Relaxed structures: TlMnSbI6

Films of TlMnSbI6 with (11-20) faces were cut to different thicknesses. Each has the bulk's composition, and bare surfaces. Indices refer to the conventional cell of the ordered crystal (P312). The in-plane lattice was held at the bulk's, and all atoms relaxed.

TlMnSbI6 (P312), spin-polarized, relaxed in PBEsol:
{"group": "P312", "cell": {"a": 7.523, "c": 7.385}, "sites": [["I", "6l", 0.0164, 0.3747, 0.7288], ["Mn", "1d", "1/3", "2/3", 0.5], ["Sb", "1f", "2/3", "1/3", 0.5], ["Tl", "1a", 0, 0, 0]]}

The (11-20) surface of TlMnSbI6 (P312), 3.8 Å film, spin-polarized, relaxed in HSE06:
9
Lattice="7.7679 0 0 0 13.2519 0 0 0 15.9423" pbc="T T F"
I 2.63 0.368 6.196
I 5.683 3.534 6.561
I 5.686 9.722 6.784
Mn 3.884 2.112 7.971
Tl 0 5.538 7.971
Sb 3.884 11.483 7.971
I 2.082 9.722 9.158
I 2.085 3.534 9.381
I 5.137 0.368 9.746

The (11-20) surface of TlMnSbI6 (P312), 3.8 Å film, spin-polarized, relaxed in PBEsol:
9
Lattice="7.3851 0 0 0 13.0303 0 0 0 15.9423" pbc="T T F"
I 2.482 0.388 6.224
I 5.446 3.474 6.609
I 5.564 9.497 6.888
Mn 3.693 2.065 7.971
Tl 0 5.562 7.971
Sb 3.693 11.262 7.971
I 1.822 9.497 9.054
I 1.939 3.474 9.333
I 4.903 0.388 9.718

The (11-20) surface of TlMnSbI6 (P312), 3.8 Å film, spin-polarized, relaxed in r2SCAN:
9
Lattice="7.6153 0 0 0 13.2387 0 0 0 15.9423" pbc="T T F"
I 2.546 0.377 6.21
I 5.608 3.521 6.59
I 5.648 9.691 6.807
Mn 3.808 2.1 7.971
Tl 0 5.607 7.971
Sb 3.808 11.452 7.971
I 1.967 9.691 9.135
I 2.007 3.521 9.353
I 5.069 0.377 9.732

The (11-20) surface of TlMnSbI6 (P312), 7.5 Å film, spin-polarized, relaxed in HSE06:
18
Lattice="7.7679 0 0 0 13.2519 0 0 0 19.7039" pbc="T T F"
I 6 3.906 6.39
I 5.888 8.858 7.288
I 6.67 12.935 7.258
I 2.775 0.756 7.954
Mn 5.187 1.987 8.037
Sb 4.49 11.159 8.056
I 2.601 4.812 8.992
Tl 6.779 5.794 9.034
I 1.95 9.426 9.102
I 5.818 2.8 10.601
I 5.167 11.438 10.712
Tl 0.989 12.42 10.67
Sb 3.278 4.533 11.648
Mn 2.581 8.613 11.667
I 4.993 7.382 11.75
I 1.88 2.232 12.416
I 1.098 6.309 12.446
I 1.767 10.532 13.313

The (11-20) surface of TlMnSbI6 (P312), 7.5 Å film, spin-polarized, relaxed in PBEsol:
18
Lattice="7.3851 0 0 0 13.0303 0 0 0 19.7039" pbc="T T F"
I 5.943 3.737 6.464
I 5.427 8.608 7.409
I 6.467 12.675 7.462
I 2.675 0.835 8.086
Mn 5.096 1.936 8.13
Sb 4.146 10.998 8.205
I 2.614 4.77 8.816
Tl 6.562 5.75 9.012
I 1.629 9.328 9.106
I 5.756 2.813 10.598
Tl 0.823 12.265 10.692
I 4.772 11.285 10.888
Sb 3.239 4.483 11.499
I 4.71 7.35 11.617
Mn 2.289 8.451 11.574
I 0.918 6.16 12.242
I 1.958 2.092 12.295
I 1.442 10.253 13.24

The (11-20) surface of TlMnSbI6 (P312), 7.5 Å film, spin-polarized, relaxed in r2SCAN:
18
Lattice="7.6153 0 0 0 13.2387 0 0 0 19.7039" pbc="T T F"
I 6.084 3.849 6.42
I 5.593 8.772 7.336
I 6.587 12.847 7.305
I 2.746 0.859 7.988
Mn 5.211 1.967 8.057
Sb 4.302 11.155 8.105
I 2.663 4.863 8.924
Tl 6.73 5.836 9.052
I 1.731 9.426 9.112
I 5.884 2.806 10.592
Tl 0.885 12.455 10.652
I 4.952 11.482 10.78
Sb 3.313 4.536 11.598
Mn 2.404 8.586 11.647
I 4.869 7.478 11.716
I 2.022 2.153 12.368
I 1.029 6.228 12.399
I 1.531 10.469 13.284

The (11-20) surface of TlMnSbI6 (P312), 11.3 Å film, spin-polarized, relaxed in HSE06:
27
Lattice="7.7679 0 0 0 13.2519 0 0 0 23.4656" pbc="T T F"
I 4.559 3.758 5.955
I 5.725 9.055 6.695
I 5.723 0.011 6.934
Tl 6.699 5.586 7.6
Sb 4.179 11.053 7.973
Mn 3.969 2.202 8.09
I 2.187 0.26 8.88
I 2.203 4.365 9.257
I 2.236 9.086 9.5
I 5.849 2.762 10.107
I 5.6 11.001 10.387
I 5.607 6.767 10.684
Tl 0 0.435 11.733
Sb 3.884 4.636 11.733
Mn 3.884 8.888 11.733
I 2.161 6.767 12.782
I 2.167 11.001 13.079
I 1.919 2.762 13.358
I 5.532 9.086 13.965
I 5.564 4.365 14.208
I 5.581 0.26 14.585
Mn 3.799 2.202 15.376
Sb 3.589 11.053 15.493
Tl 1.069 5.586 15.866
I 2.044 0.011 16.531
I 2.043 9.055 16.77
I 3.209 3.758 17.511

The (11-20) surface of TlMnSbI6 (P312), 11.3 Å film, spin-polarized, relaxed in PBEsol:
27
Lattice="7.3851 0 0 0 13.0303 0 0 0 23.4656" pbc="T T F"
I 4.336 3.702 6.059
I 5.536 8.808 6.856
I 5.518 0.073 7.048
Tl 6.41 5.55 7.721
Mn 3.823 2.149 8.133
Sb 3.962 10.86 8.076
I 2.061 0.247 8.944
I 2.032 4.253 9.268
I 2.042 8.931 9.537
I 5.617 2.729 10.131
I 5.371 10.8 10.515
I 5.409 6.732 10.696
Tl 0 0.377 11.733
Sb 3.693 4.556 11.733
Mn 3.693 8.734 11.733
I 1.976 6.732 12.77
I 2.014 10.8 12.951
I 1.768 2.729 13.334
I 5.343 8.931 13.929
I 5.353 4.253 14.198
I 5.324 0.247 14.521
Mn 3.562 2.149 15.333
Sb 3.423 10.86 15.389
Tl 0.975 5.55 15.745
I 1.867 0.073 16.418
I 1.849 8.808 16.61
I 3.049 3.702 17.407

The (11-20) surface of TlMnSbI6 (P312), 11.3 Å film, spin-polarized, relaxed in r2SCAN:
27
Lattice="7.6153 0 0 0 13.2387 0 0 0 23.4656" pbc="T T F"
I 4.47 3.76 5.985
I 5.67 9.003 6.745
I 5.667 0.028 6.962
Tl 6.623 5.613 7.631
Sb 4.108 11.033 7.997
Mn 3.916 2.19 8.093
I 2.13 0.266 8.902
I 2.112 4.366 9.259
I 2.145 9.064 9.497
I 5.749 2.747 10.133
I 5.517 10.99 10.44
I 5.549 6.801 10.667
Tl 0 0.392 11.733
Sb 3.808 4.644 11.733
Mn 3.808 8.869 11.733
I 2.067 6.801 12.798
I 2.098 10.99 13.026
I 1.867 2.747 13.332
I 5.47 9.064 13.969
I 5.503 4.366 14.206
I 5.485 0.266 14.564
Mn 3.7 2.19 15.373
Sb 3.507 11.033 15.469
Tl 0.992 5.613 15.834
I 1.948 0.028 16.504
I 1.945 9.003 16.72
I 3.146 3.76 17.481

The (11-20) surface of TlMnSbI6 (P312), 15.0 Å film, spin-polarized, relaxed in HSE06:
36
Lattice="7.7679 0 0 0 13.2519 0 0 0 27.2272" pbc="T T F"
I 5.197 8.803 6.349
I 4.346 4.003 6.408
I 5.599 13.006 6.568
Tl 6.716 5.874 7.712
Sb 3.795 10.863 7.664
Mn 4.153 1.766 7.855
I 1.843 0.317 8.048
I 1.852 9.06 9.214
I 1.36 4.128 9.968
I 5.264 10.915 10.009
I 5.113 2.21 10.398
I 5.083 6.717 10.492
Tl 0.558 0.91 11.119
Mn 3.472 8.953 11.544
Sb 3.459 4.557 11.949
I 2.067 6.865 13.038
I 2.175 11.041 12.957
I 5.714 9.279 13.47
I 2.054 2.653 13.757
I 5.701 0.239 14.189
I 5.593 4.415 14.27
Sb 4.308 11.183 15.278
Mn 4.296 2.327 15.683
Tl 7.21 7.536 16.109
I 2.685 0.091 16.735
I 2.655 8.836 16.829
I 2.504 4.289 17.218
I 6.408 10.754 17.26
I 5.916 2.434 18.013
I 5.925 6.943 19.179
Mn 3.615 8.392 19.372
Tl 1.052 12.5 19.516
Sb 3.973 4.237 19.563
I 2.169 6.38 20.66
I 3.422 10.629 20.819
I 2.571 2.177 20.879

The (11-20) surface of TlMnSbI6 (P312), 15.0 Å film, spin-polarized, relaxed in PBEsol:
36
Lattice="7.3851 0 0 0 13.0303 0 0 0 27.2272" pbc="T T F"
I 5.013 8.6 6.568
I 4.112 3.968 6.762
I 5.353 12.863 6.754
Sb 3.546 10.703 7.807
Tl 6.544 5.845 7.856
Mn 3.925 1.722 8.064
I 1.679 0.263 8.218
I 1.599 8.947 9.375
I 1.094 3.943 10.032
I 4.979 10.771 10.193
I 4.834 6.652 10.511
I 4.745 2.05 10.605
Tl 0.499 0.805 11.307
Mn 3.249 8.834 11.61
Sb 3.267 4.481 11.945
I 1.824 6.833 13.01
I 1.989 10.893 13.033
I 5.487 9.101 13.42
I 1.898 2.586 13.808
I 5.561 0.318 14.217
I 5.396 4.378 14.195
Sb 4.118 10.996 15.282
Mn 4.136 2.319 15.618
Tl 6.887 7.32 15.921
I 2.64 8.565 16.622
I 2.551 0.137 16.717
I 2.406 4.256 17.034
I 6.291 10.458 17.195
I 5.787 2.432 17.853
I 5.706 6.778 19.009
Mn 3.46 8.237 19.163
Sb 3.839 4.187 19.421
Tl 0.841 12.36 19.371
I 2.032 6.348 20.473
I 3.273 10.483 20.465
I 2.372 2.085 20.659

The (11-20) surface of TlMnSbI6 (P312), 15.0 Å film, spin-polarized, relaxed in r2SCAN:
36
Lattice="7.6153 0 0 0 13.2387 0 0 0 27.2272" pbc="T T F"
I 5.132 8.788 6.411
I 4.246 4.05 6.561
I 5.477 13.044 6.583
Tl 6.711 5.929 7.744
Sb 3.695 10.871 7.696
Mn 4.041 1.775 7.908
I 1.747 0.314 8.091
I 1.712 9.069 9.267
I 1.207 4.075 9.998
I 5.154 10.947 10.068
I 4.951 2.147 10.466
I 4.962 6.715 10.45
Tl 0.516 0.793 11.212
Mn 3.359 8.947 11.567
Sb 3.362 4.541 11.931
I 1.933 6.88 13.033
I 2.074 11.047 12.989
I 5.615 9.215 13.453
I 2.001 2.596 13.774
I 5.682 0.261 14.194
I 5.541 4.428 14.238
Sb 4.254 11.16 15.296
Mn 4.257 2.328 15.66
Tl 7.099 7.412 16.015
I 2.653 0.095 16.777
I 2.665 8.767 16.761
I 2.461 4.328 17.159
I 6.408 10.694 17.229
I 5.904 2.449 17.96
I 5.868 6.934 19.137
Mn 3.574 8.394 19.319
Sb 3.92 4.252 19.531
Tl 0.905 12.548 19.483
I 2.138 6.425 20.644
I 3.369 10.669 20.666
I 2.483 2.169 20.816
